Relaxed structures: K2LiGaAs2

Films of K2LiGaAs2 with (110) faces were cut to different thicknesses. Each has the bulk's composition, and bare surfaces. The in-plane lattice was held at the bulk's, and all atoms relaxed.

K2LiGaAs2 (Cmce), relaxed in HSE06:
{"group": "Cmce", "cell": {"a": 12.464, "b": 15.407, "c": 6.232}, "sites": [["As", "8e", 0.25, 0.0923, 0.25], ["As", "8f", 0, 0.0922, 0.7894], ["Ga", "8d", 0.1318, 0, 0], ["K", "8e", 0.25, 0.1728, 0.75], ["K", "8f", 0, 0.1712, 0.2824], ["Li", "8d", 0.1198, 0, 0.5]]}

K2LiGaAs2 (Cmce), relaxed in PBEsol:
{"group": "Cmce", "cell": {"a": 12.372, "b": 15.239, "c": 6.178}, "sites": [["As", "8e", 0.25, 0.0938, 0.25], ["As", "8f", 0, 0.0934, 0.787], ["Ga", "8d", 0.1317, 0, 0], ["K", "8e", 0.25, 0.1726, 0.75], ["K", "8f", 0, 0.1713, 0.2803], ["Li", "8d", 0.12, 0, 0.5]]}

K2LiGaAs2 (Cmce), relaxed in r2SCAN+rVV10+SOC:
{"group": "Cmce", "cell": {"a": 12.394, "b": 15.163, "c": 6.198}, "sites": [["As", "8e", 0.25, 0.0938, 0.25], ["As", "8f", 0, 0.0934, 0.788], ["Ga", "8d", 0.1318, 0, 0], ["K", "8e", 0.25, 0.174, 0.75], ["K", "8f", 0, 0.1726, 0.2813], ["Li", "8d", 0.12, 0, 0.5]]}

The (110) surface of K2LiGaAs2 (Cmce), 4.8 Å film, relaxed in HSE06:
12
Lattice="6.2323 0 0 0 9.909 0 0 0 16.3168" pbc="T T F"
K 4.83 5.887 5.975
As 1.283 1.159 7.056
Li 2.879 9.115 7.123
As 1.495 6.919 7.184
K 4.418 2.008 7.523
Ga 0.256 9.045 7.532
K 1.302 3.964 8.794
Ga 3.372 6.836 8.785
As 4.612 8.962 9.133
Li 5.995 6.766 9.194
As 4.4 4.813 9.261
K 1.713 0.085 10.342

The (110) surface of K2LiGaAs2 (Cmce), 4.8 Å film, relaxed in PBEsol:
12
Lattice="6.178 0 0 0 9.8144 0 0 0 16.3168" pbc="T T F"
K 4.758 5.879 6.019
As 1.283 1.156 7.068
Li 2.87 9.01 7.117
As 1.487 6.821 7.178
K 4.386 1.991 7.516
Ga 0.245 8.942 7.494
K 1.297 3.923 8.801
Ga 3.334 6.787 8.822
As 4.576 8.909 9.139
As 4.372 4.759 9.249
Li 5.959 6.72 9.2
K 1.669 0.036 10.298

The (110) surface of K2LiGaAs2 (Cmce), 4.8 Å film, relaxed in r2SCAN:
12
Lattice="6.2307 0 0 0 9.8675 0 0 0 16.3168" pbc="T T F"
K 4.817 5.918 5.987
As 1.284 1.156 7.041
Li 2.883 9.068 7.111
As 1.501 6.877 7.203
K 4.416 2.009 7.505
Ga 0.257 9.005 7.507
K 1.301 3.938 8.812
Ga 3.372 6.809 8.81
As 4.617 8.937 9.114
Li 5.998 6.746 9.205
As 4.399 4.791 9.276
K 1.701 0.029 10.33

The (110) surface of K2LiGaAs2 (Cmce), 4.8 Å film, relaxed in r2SCAN+rVV10+SOC:
12
Lattice="6.1983 0 0 0 9.7912 0 0 0 16.3168" pbc="T T F"
K 4.783 5.856 6.006
As 1.278 1.155 7.008
Li 2.878 8.994 7.092
As 1.496 6.806 7.207
K 4.391 2.007 7.485
Ga 0.253 8.933 7.49
K 1.292 3.893 8.831
Ga 3.352 6.759 8.827
As 4.595 8.886 9.11
Li 5.977 6.698 9.224
As 4.377 4.746 9.309
K 1.684 0.045 10.311

The (110) surface of K2LiGaAs2 (Cmce), 9.6 Å film, relaxed in HSE06:
24
Lattice="6.2323 0 0 0 9.909 0 0 0 21.1193" pbc="T T F"
K 4.66 6.172 6.436
As 1.245 1.099 6.863
K 4.394 1.961 6.88
Li 2.842 9.063 7.164
As 1.537 6.874 7.294
Ga 0.256 8.994 7.484
K 1.342 3.884 8.713
As 4.606 9.014 9.054
Ga 3.076 6.992 9.35
Li 6.224 6.888 9.469
As 4.424 4.882 9.571
K 1.589 0.125 10.271
K 4.643 1.91 10.849
As 1.809 7.062 11.548
Li 0.008 5.055 11.65
Ga 3.157 4.951 11.77
As 1.627 2.93 12.065
K 4.89 8.06 12.406
Ga 5.977 2.949 13.635
As 4.695 5.069 13.825
Li 3.39 2.88 13.956
K 1.838 0.073 14.24
As 4.988 0.935 14.256
K 1.573 5.771 14.684

The (110) surface of K2LiGaAs2 (Cmce), 9.6 Å film, relaxed in PBEsol:
24
Lattice="6.178 0 0 0 9.8144 0 0 0 21.1193" pbc="T T F"
K 4.63 6.11 6.479
As 1.254 1.109 6.9
K 4.373 1.957 6.962
Li 2.838 8.968 7.17
As 1.53 6.788 7.308
Ga 0.252 8.906 7.481
K 1.343 3.852 8.744
As 4.574 8.951 9.081
Ga 3.052 6.934 9.363
Li 0 6.834 9.476
As 4.4 4.823 9.564
K 1.576 0.114 10.241
K 4.602 1.901 10.878
Li 0 4.995 11.644
As 1.778 7.006 11.555
Ga 3.126 4.895 11.757
As 1.604 2.879 12.038
K 4.835 7.977 12.375
Ga 5.926 2.924 13.638
As 4.648 5.042 13.811
Li 3.34 2.862 13.949
K 1.805 0.058 14.157
As 4.924 0.906 14.22
K 1.549 5.719 14.64

The (110) surface of K2LiGaAs2 (Cmce), 9.6 Å film, relaxed in r2SCAN:
24
Lattice="6.2307 0 0 0 9.8675 0 0 0 21.1193" pbc="T T F"
K 4.662 6.159 6.439
As 1.239 1.116 6.881
K 4.387 1.989 6.93
Li 2.84 9.036 7.158
As 1.534 6.854 7.303
Ga 0.247 8.971 7.478
K 1.345 3.881 8.734
As 4.604 8.992 9.057
Ga 3.079 6.971 9.35
Li 6.222 6.872 9.464
As 4.423 4.861 9.571
K 1.587 0.121 10.256
K 4.644 1.905 10.863
As 1.807 7.033 11.548
Li 0.009 5.022 11.656
Ga 3.152 4.922 11.769
As 1.626 2.901 12.063
K 4.886 8.012 12.386
Ga 5.984 2.923 13.641
As 4.696 5.04 13.816
Li 3.39 2.857 13.961
K 1.844 0.037 14.189
As 4.992 0.91 14.238
K 1.568 5.735 14.681

The (110) surface of K2LiGaAs2 (Cmce), 9.6 Å film, relaxed in r2SCAN+rVV10+SOC:
24
Lattice="6.1983 0 0 0 9.7912 0 0 0 21.1193" pbc="T T F"
K 4.643 6.087 6.44
As 1.237 1.124 6.88
K 4.365 2.01 6.985
Li 2.84 8.97 7.139
As 1.53 6.791 7.306
Ga 0.245 8.905 7.472
K 1.34 3.848 8.757
As 4.583 8.935 9.06
Ga 3.064 6.92 9.35
Li 6.191 6.82 9.464
As 4.407 4.814 9.575
K 1.578 0.127 10.234
K 4.62 1.883 10.886
As 1.791 6.987 11.544
Li 0.008 4.981 11.656
Ga 3.134 4.881 11.769
As 1.616 2.866 12.059
K 4.858 7.954 12.362
Ga 5.954 2.897 13.647
As 4.669 5.01 13.814
Li 3.359 2.831 13.98
K 1.833 0 14.134
As 4.961 0.886 14.239
K 1.555 5.715 14.679

The (110) surface of K2LiGaAs2 (Cmce), 14.4 Å film, relaxed in HSE06:
36
Lattice="6.2323 0 0 0 9.909 0 0 0 25.9218" pbc="T T F"
K 4.675 6.1 6.397
As 1.265 1.07 6.758
K 4.416 1.956 7.01
Li 2.872 9.031 7.057
As 1.552 6.844 7.244
Ga 0.274 8.975 7.408
K 1.339 3.855 8.725
As 4.629 9.016 9.003
Ga 3.08 6.972 9.3
Li 0.013 6.86 9.415
As 4.417 4.861 9.607
K 1.667 0.182 10.077
K 4.718 1.981 11.197
As 1.804 7.068 11.486
Li 0.025 5.016 11.695
Ga 3.12 4.92 11.807
As 1.572 2.911 12.085
K 4.884 8.001 12.168
K 1.767 0.005 13.754
As 4.688 5.095 13.837
Ga 0.004 3.086 14.115
Li 3.141 2.99 14.226
As 4.92 0.938 14.435
K 1.602 6.025 14.725
K 4.783 7.824 15.845
As 1.301 3.145 16.315
Li 3.13 1.146 16.507
Ga 6.197 1.034 16.622
As 1.512 8.899 16.919
K 4.455 4.152 17.197
Ga 3.39 8.941 18.514
As 4.668 1.163 18.678
K 1.3 6.05 18.912
Li 5.988 8.885 18.865
As 4.381 6.937 19.164
K 1.559 1.906 19.525

The (110) surface of K2LiGaAs2 (Cmce), 14.4 Å film, relaxed in PBEsol:
36
Lattice="6.178 0 0 0 9.8144 0 0 0 25.9218" pbc="T T F"
K 4.641 6.033 6.466
As 1.269 1.078 6.819
K 4.39 1.945 7.096
Li 2.864 8.932 7.09
As 1.54 6.755 7.278
Ga 0.266 8.882 7.428
K 1.338 3.82 8.777
As 4.593 8.949 9.052
Ga 3.054 6.912 9.333
Li 0.016 6.805 9.444
As 4.392 4.801 9.625
K 1.639 0.162 10.088
K 4.667 1.96 11.222
As 1.77 7.014 11.512
Li 0.017 4.967 11.707
Ga 3.088 4.873 11.815
As 1.551 2.865 12.079
K 4.824 7.928 12.179
K 1.735 0.002 13.742
As 4.64 5.065 13.843
Ga 6.177 3.057 14.107
Li 3.106 2.963 14.215
As 4.859 0.916 14.41
K 1.578 5.97 14.7
K 4.728 7.768 15.833
As 1.303 3.129 16.297
Li 3.105 1.125 16.478
Ga 6.143 1.018 16.589
As 1.504 8.796 16.87
K 4.427 4.11 17.145
Ga 3.355 8.862 18.494
As 4.629 1.175 18.644
K 1.301 5.985 18.826
Li 5.953 8.812 18.832
As 4.358 6.852 19.102
K 1.552 1.897 19.456

The (110) surface of K2LiGaAs2 (Cmce), 14.4 Å film, relaxed in r2SCAN:
36
Lattice="6.2307 0 0 0 9.8675 0 0 0 25.9218" pbc="T T F"
K 4.68 6.091 6.412
As 1.263 1.091 6.785
K 4.412 1.984 7.05
Li 2.873 9.008 7.064
As 1.551 6.829 7.263
Ga 0.268 8.957 7.413
K 1.344 3.855 8.75
As 4.631 9.002 9.017
Ga 3.085 6.958 9.31
Li 0.014 6.852 9.42
As 4.42 4.847 9.614
K 1.66 0.178 10.085
K 4.714 1.973 11.205
As 1.804 7.047 11.495
Li 0.024 4.996 11.704
Ga 3.119 4.902 11.811
As 1.571 2.895 12.081
K 4.878 7.975 12.176
K 1.763 9.866 13.746
As 4.686 5.077 13.841
Ga 0.004 3.071 14.111
Li 3.139 2.976 14.218
As 4.919 0.925 14.427
K 1.598 6 14.717
K 4.775 7.795 15.837
As 1.305 3.126 16.307
Li 3.129 1.121 16.501
Ga 6.201 1.015 16.611
As 1.516 8.838 16.904
K 4.46 4.117 17.172
Ga 3.383 8.883 18.509
As 4.667 1.143 18.659
K 1.296 5.989 18.871
Li 5.989 8.832 18.858
As 4.378 6.881 19.137
K 1.565 1.882 19.51

The (110) surface of K2LiGaAs2 (Cmce), 14.4 Å film, relaxed in r2SCAN+rVV10+SOC:
36
Lattice="6.1983 0 0 0 9.7912 0 0 0 25.9218" pbc="T T F"
K 4.66 6.034 6.428
As 1.258 1.114 6.805
K 4.387 2.014 7.108
Li 2.871 8.958 7.07
As 1.545 6.782 7.283
Ga 0.263 8.905 7.427
K 1.339 3.834 8.782
As 4.608 8.957 9.044
Ga 3.071 6.918 9.327
Li 0.012 6.812 9.437
As 4.404 4.81 9.627
K 1.645 0.186 10.095
K 4.686 1.949 11.215
As 1.787 7.005 11.506
Li 0.02 4.963 11.708
Ga 3.102 4.867 11.817
As 1.561 2.866 12.081
K 4.85 7.928 12.188
K 1.751 9.774 13.734
As 4.66 5.045 13.841
Ga 0.003 3.044 14.105
Li 3.119 2.948 14.214
As 4.887 0.906 14.416
K 1.587 5.963 14.707
K 4.744 7.725 15.827
As 1.305 3.101 16.295
Li 3.112 1.1 16.484
Ga 6.171 0.993 16.595
As 1.509 8.745 16.878
K 4.438 4.077 17.14
Ga 3.362 8.797 18.495
As 4.644 1.129 18.639
K 1.288 5.897 18.814
Li 5.97 8.744 18.852
As 4.357 6.797 19.117
K 1.561 1.877 19.494
